Relaxed structures: YSi2

Shear strain was applied to YSi2 between [0001] and [1-100]. The strain is the decrease of the right angle between them, in hundredths of a radian. Only the atoms relaxed in the strained cells.

YSi2 (P6/mmm), relaxed in rev-vdW-DF2 (VASP):
{"group": "P6/mmm", "cell": {"a": 4.103, "c": 3.908}, "sites": [["Si", "2d", "1/3", "2/3", 0.5], ["Y", "1a", 0, 0, 0]]}

YSi2 (P6/mmm), +1.2% shear strain between [0001] and [1-100], relaxed in r2SCAN (our DFT code):
{"group": "C2/m", "cell": {"a": 7.069, "b": 4.081, "c": 3.981, "beta": 90.69}, "sites": [["Si", "4i", 0.1666, 0.5, 0.5], ["Y", "2a", 0, 0, 0]]}

YSi2 (P6/mmm), +1.2% shear strain between [0001] and [1-100], relaxed in PBEsol (our DFT code):
{"group": "C2/m", "cell": {"a": 7.057, "b": 4.075, "c": 3.88, "beta": 90.69}, "sites": [["Si", "4i", 0.1666, 0.5, 0.5], ["Y", "2a", 0, 0, 0]]}

YSi2 (P6/mmm), +1.2% shear strain between [0001] and [1-100], relaxed in HSE06 (our DFT code):
{"group": "C2/m", "cell": {"a": 7.016, "b": 4.051, "c": 3.986, "beta": 90.69}, "sites": [["Si", "4i", 0.1666, 0.5, 0.5], ["Y", "2a", 0, 0, 0]]}

YSi2 (P6/mmm), +1.2% shear strain between [0001] and [1-100], relaxed in vdW-DF-cx (SIESTA):
{"group": "C2/m", "cell": {"a": 7.121, "b": 4.111, "c": 3.883, "beta": 90.69}, "sites": [["Si", "4i", 0.1666, 0.5, 0.5], ["Y", "2a", 0, 0, 0]]}

YSi2 (P6/mmm), +2.4% shear strain between [0001] and [1-100], relaxed in r2SCAN (our DFT code):
{"group": "C2/m", "cell": {"a": 7.069, "b": 4.081, "c": 3.982, "beta": 91.38}, "sites": [["Si", "4i", 0.1666, 0.5, 0.5], ["Y", "2a", 0, 0, 0]]}

YSi2 (P6/mmm), +2.4% shear strain between [0001] and [1-100], relaxed in PBEsol (our DFT code):
{"group": "C2/m", "cell": {"a": 7.058, "b": 4.075, "c": 3.88, "beta": 91.38}, "sites": [["Si", "4i", 0.1666, 0.5, 0.5], ["Y", "2a", 0, 0, 0]]}

YSi2 (P6/mmm), +2.4% shear strain between [0001] and [1-100], relaxed in HSE06 (our DFT code):
{"group": "C2/m", "cell": {"a": 7.017, "b": 4.051, "c": 3.986, "beta": 91.38}, "sites": [["Si", "4i", 0.1666, 0.5, 0.5001], ["Y", "2a", 0, 0, 0]]}

YSi2 (P6/mmm), +2.4% shear strain between [0001] and [1-100], relaxed in vdW-DF-cx (SIESTA):
{"group": "C2/m", "cell": {"a": 7.121, "b": 4.111, "c": 3.883, "beta": 91.38}, "sites": [["Si", "4i", 0.1666, 0.5, 0.4998], ["Y", "2a", 0, 0, 0]]}

YSi2 (P6/mmm), +3.6% shear strain between [0001] and [1-100], relaxed in r2SCAN (our DFT code):
{"group": "C2/m", "cell": {"a": 7.07, "b": 4.081, "c": 3.982, "beta": 92.06}, "sites": [["Si", "4i", 0.1664, 0.5, 0.5], ["Y", "2a", 0, 0, 0]]}

YSi2 (P6/mmm), +3.6% shear strain between [0001] and [1-100], relaxed in PBEsol (our DFT code):
{"group": "C2/m", "cell": {"a": 7.058, "b": 4.075, "c": 3.88, "beta": 92.06}, "sites": [["Si", "4i", 0.1665, 0.5, 0.4999], ["Y", "2a", 0, 0, 0]]}

YSi2 (P6/mmm), +3.6% shear strain between [0001] and [1-100], relaxed in rev-vdW-DF2 (VASP):
{"group": "C2/m", "cell": {"a": 7.108, "b": 4.103, "c": 3.908, "beta": 92.06}, "sites": [["Si", "4i", 0.1665, 0.5, 0.4999], ["Y", "2a", 0, 0, 0]]}

YSi2 (P6/mmm), +3.6% shear strain between [0001] and [1-100], relaxed in HSE06 (our DFT code):
{"group": "C2/m", "cell": {"a": 7.018, "b": 4.051, "c": 3.986, "beta": 92.06}, "sites": [["Si", "4i", 0.1665, 0.5, 0.5002], ["Y", "2a", 0, 0, 0]]}

YSi2 (P6/mmm), +3.6% shear strain between [0001] and [1-100], relaxed in vdW-DF-cx (SIESTA):
{"group": "C2/m", "cell": {"a": 7.122, "b": 4.111, "c": 3.884, "beta": 92.06}, "sites": [["Si", "4i", 0.1665, 0.5, 0.4998], ["Y", "2a", 0, 0, 0]]}
